Crystal record: HfMoZr2S8 (C2/m)

This crystal was derived from HfTiSn2S8 (C2/m; itself made from SnS2 by substitution) by replacing Sn by Zr, then replacing Ti by Mo.

How was it computed?
PBE: plane-wave DFT (VASP), gave the structure
MACE-MPA-0: machine-learned potential, relaxed for itself

Computing times, on virtual CPUs of a shared server
Method | k-points | One run
PBE (VASP) | 6×6×6 | 3.5 min on 12 CPUs
MACE-MPA-0 | n/a | under 1 s on 1 CPU
One run is the wall time to compute the 12-atom cell from scratch, at fixed geometry with those k-points, plus any analysis of its bands, orbitals and charges, which differs between methods.

The density of states is a broadened average over interpolated bands, and can be 20% or more from the value at the Fermi level itself. The formation energy's elemental references include the S8 molecule. The spins were started parallel, and another order may lie lower.

Where are the atoms?
The crystal is monoclinic, C2/m (No. 12), with a = 12.172 Å, b = 7.396 Å, c = 7.108 Å, β = 122.9°. Its sites are S 4i (0.2491, 0, 0.747), 8j (0.0009, 0.238, 0.243), 4i (0.2408, 0, 0.241); Mo 2a (0, 0, 0); Zr 4e (1/4, 1/4, 0); Hf 2c (0, 0, 1/2).

What is known of its stability?
At 0 K, MACE-MPA-0 finds no imaginary vibration at the zone centre.

What does the calculation predict?
Property | Method and value
Formation energy (eV/atom) | PBE gives −1.254, MACE-MPA-0 gives −1.252
Spin moment per atom (μB) | PBE gives 0.13
Volume per atom (Å³) | PBE gives 22.38, MACE-MPA-0 gives 22.29
Bulk modulus (GPa) | MACE-MPA-0 gives 36
Density of states within 0.4 eV of E_F (states/eV per atom) | PBE gives 0.35

It has no band gap in PBE, and the states at the Fermi level are mainly Mo d and S p.